Trigonal SrNi2Cd from first principles

This crystal was modelled from BaRh2Zn (R-3m) by replacing Zn by Cd, then replacing Rh by Ni, then replacing Ba by Sr.

How was it computed?
The geometry is from r2SCAN (our DFT code, 500 eV cutoff) under symmetry constraints. Values from the hybrid HSE06 (our DFT code), PBEsol (our DFT code) and the machine-learned potential MACE-MPA-0 follow a separate relaxation.

Computing times, on virtual CPUs of a shared AMD EPYC server
Method | k-points | One run
r2SCAN (our DFT code) | 9×9×9 | 37 s on 1 CPU
r2SCAN (VASP) | 9×9×9 | not given
PBEsol (our DFT code) | 9×9×9 | 27 s on 1 CPU
TM (VASP) | 9×9×9 | not given
r2SCAN+rVV10 (our DFT code) | 9×9×9 | 22 s on 1 CPU
HSE06 (our DFT code) | 7×7×7 | 32 s on 4 CPUs
MACE-MPA-0 | n/a | under 1 s on 1 CPU
PBEsol+DMFT (w2dynamics) | 12×12×12 | not given
One run is the wall time to compute the 4-atom cell from scratch, at fixed geometry with those k-points, plus any analysis of its bands, orbitals and charges, which differs between methods. DMFT's k-points and times are for primitive cells, which can have fewer atoms, and one run covers its bands and all the iterations of its loop.

The properties listed below are for a state with no moment on Ni. The Fermi velocity is from interpolated bands, which at times puts it 10 to 20% too low. HSE06 tends to make a metal's bands too wide and its moments too large, so a GGA is often nearer to measurement. The density of states is a broadened average over interpolated bands, and can be 20% or more from the value at the Fermi level itself.

Where are the atoms?
data_SrNi2Cd
_symmetry_space_group_name_H-M 'R-3m'
_symmetry_Int_Tables_number 166
_cell_length_a 4.376
_cell_length_b 4.376
_cell_length_c 15.485
_cell_angle_alpha 90
_cell_angle_beta 90
_cell_angle_gamma 120
loop_
_atom_site_label
_atom_site_fract_x
_atom_site_fract_y
_atom_site_fract_z
Cd1 0 0 0.5
Ni1 0 0 0.184
Sr1 0 0 0

What does the calculation predict?
Property | r2SCAN | HSE06 | PBEsol | MACE-MPA-0
Formation energy (eV/atom) | −0.031 | −0.030 | −0.044 | −0.056
Volume per atom (Å³) | 21.40 | 21.41 | 20.81 | 22.19
Bulk modulus (GPa) | n/a | 56 | 62 | 54
Density of states at E_F (states/eV per atom) | 0.57 | 0.36 | 0.58 | n/a
Shear modulus (GPa) | n/a | n/a | 26 | 21
Debye temperature from elasticity (K) | n/a | n/a | 244 | 223
Highest phonon at Γ (cm⁻¹) | 238 | 218 | 244 | 209
Mean Fermi velocity (10⁵ m/s) | 4.8 | 6.9 | 4.8 | n/a

It has no band gap in r2SCAN. It has none in HSE06 either. With 13×13×13 k-points in place of 9×9×9, r2SCAN gives a mean Fermi velocity of 5.3 × 10⁵ m/s. Dynamical mean-field theory (PBEsol+DMFT in w2dynamics; U = 8.5 eV and J = 0.93 eV on Ni d) describes the paramagnet at 600 K. Such results depend on U and J. The paramagnet is a Fermi liquid. It has a mass enhancement of 1.4 and no large unscreened d moment.

What is known of its stability?
At 0 K, r2SCAN finds no imaginary vibration at the zone centre.